Magnetic moments of SmNdMn4Ge4 (P4/mmm)

The starting structure is Materials Project mp-1220254.

Method
VASP relaxed the atoms and the lattice in PBE, with PBE PAW potentials (Mn_pv, Ge_d, Nd_3, Sm_3), a 520 eV cutoff, Gaussian smearing of 0.1 eV and 7×7×1 k-points along the computed cell's own vectors. The spins are collinear and spin–orbit coupling is left out, so no moment has an orbital part. An atom's moment is the part within a sphere round it, so the atoms' moments needn't add up to the cell's. In a test, such moments on V to Ni lay typically 0.2 to 0.4 μB from measured ordered moments. In a test, a search of spin orders like the one below ended with antiparallel spins for three in four known antiferromagnets, and with parallel ones for seven in eight ferromagnets.

Computing times, on virtual CPUs of a shared server
Method | k-points | Work | Runs | Total CPU time
PBE (VASP) | 7×7×1 | 1 cell of 20 atoms, relaxed | 8 | 2.8 h
A total includes any relaxation, mostly from another method's geometry, and further runs for band edges, spin states, other properties or references, whose cells and meshes can differ.

The 4f electrons of Nd are frozen in the core, as in Nd³⁺, so no computed moment includes theirs. By Hund's rules the free ion has 3.27 μB, from spin and orbit together, and a crystal's field can lower that. The 4f electrons of Sm are frozen in the core, as in Sm³⁺, so no computed moment includes theirs. By Hund's rules the free ion has 0.71 μB, from spin and orbit together, and a crystal's field can lower that. The PBE formation energy is against the pure elements, each relaxed by the same method, and has no fitted corrections. In a test on known compounds, such values lay typically 0.05 eV per atom from measured enthalpies, and over 0.18 in one case of ten. It doesn't show whether the crystal is stable against other compounds.

Structure
The crystal is tetragonal (P4/mmm). Its 20-atom cell in extended XYZ format, in Å:
20
Lattice="3.9947 0 0 0 3.9947 0 0 0 21.9278" pbc="T T T"
Mn 0 1.997 2.756
Mn 1.997 0 8.208
Mn 1.997 0 2.756
Mn 0 1.997 8.208
Mn 0 1.997 13.72
Mn 1.997 0 19.172
Mn 1.997 0 13.72
Mn 0 1.997 19.172
Ge 1.997 1.997 1.352
Ge 0 0 6.81
Ge 0 0 4.154
Ge 1.997 1.997 9.612
Ge 1.997 1.997 12.316
Ge 0 0 17.774
Ge 0 0 15.118
Ge 1.997 1.997 20.576
Nd 0 0 0
Nd 0 0 10.964
Sm 1.997 1.997 5.482
Sm 1.997 1.997 16.446

Spin moments in μB, without the 4f electrons of Nd and Sm, in the same order of atoms:
PBE: 2.21 2.21 2.21 2.21 −2.21 −2.21 −2.21 −2.21 −0.09 −0.10 −0.10 −0.09 0.09 0.10 0.10 0.09 0.00 0.00 −0.09 0.09

Results
Property | Method and value
Net spin moment of the 20-atom cell, without the 4f electrons of Nd and Sm | PBE gives 0.00 μB
Formation energy | PBE gives −0.465 eV/atom
Volume | PBE gives 17.50 Å³ per atom

In PBE the state given has antiparallel spins that cancel, and no gap or one of under 0.1 eV. Its spins started with sizes of 4 μB on Mn. The cell was doubled to hold this order. The crystal was first relaxed from a start with parallel spins, and two other patterns of signs were then tried at that geometry. The lower lay 11 meV per atom of Mn below the first state, so it was relaxed in its turn and is the one given. The first had parallel spins, with a net moment of 15.58 μB for this cell. An order that wasn't tried may lie lower. The relaxation kept the symmetry of the atoms and their starting spins. Any distortions of under 0.02 Å were then averaged out.